Hexagonal Gd3Ni7B2 from first principles

The starting structure is Materials Project mp-1192940.

VASP relaxed the atoms and the lattice in PBE+U, with PBE PAW potentials (B, Ni_pv, Gd), a 520 eV cutoff, Gaussian smearing of 0.1 eV, U = 6 eV on Gd f and 6×6×2 k-points along the computed cell's own vectors. The spins are collinear and spin–orbit coupling is left out, so no moment has an orbital part. An atom's moment is the part within a sphere round it, so the atoms' moments needn't add up to the cell's. In a test, a search of spin orders like the one below ended with antiparallel spins for three in four known antiferromagnets, and with parallel ones for seven in eight ferromagnets.

Computing times, on virtual CPUs of a shared Intel Xeon server
Method | k-points | Work | Runs | Total CPU time
PBE+U (VASP) | 6×6×2 | 1 cell of 24 atoms, relaxed | 4 | 32 h
A total includes any relaxation, mostly from another method's geometry, and further runs for band edges, spin states, other properties or references, whose cells and meshes can differ.

The PBE+U formation energy is against the pure elements, each relaxed by the same method, and has no fitted corrections. In a test on known compounds, such values lay typically 0.05 eV per atom from measured enthalpies, and over 0.18 in one case of ten. It doesn't show whether the crystal is stable against other compounds.

The crystal is hexagonal, P63/mmc (No. 194), with a = 5.120 Å, c = 14.355 Å. These and the sites are of the conventional cell, and the computed one has 24 atoms.

Element | Site | Position | Spin moment in PBE+U (μB)
B | 2c | 1/3, 2/3, 1/4 | −0.01
B | 2b | 0, 0, 1/4 | −0.01
Ni | 12k | 0.1653, 0.3307, 0.1503 | −0.05
Ni | 2a | 0, 0, 0 | −0.10
Gd | 4f | 2/3, 1/3, 0.0313 | 6.94
Gd | 2d | 2/3, 1/3, 1/4 | 6.92

Property | Method and value
Net spin moment of the 24-atom cell | PBE+U gives 42.85 μB
Formation energy | PBE+U gives −0.444 eV/atom
Volume | PBE+U gives 13.58 Å³ per atom

In PBE+U the state given has parallel spins, and no gap or one of under 0.1 eV. Its spins started with sizes of 1.5 μB on Ni and 7 μB on Gd. The crystal was first relaxed from a start with the spin of Gd opposed to those of the 3d metals, and two other patterns of signs were then tried at that geometry. The first state is the one given. The nearest other had antiparallel spins that cancel, and lay 10 meV per atom of Gd above it. So small a difference leaves the true order open. The relaxation kept the symmetry of the atoms and their starting spins. Any distortions of under 0.02 Å were then averaged out. The crystal started in the space group Cmcm and ended in P63/mmc.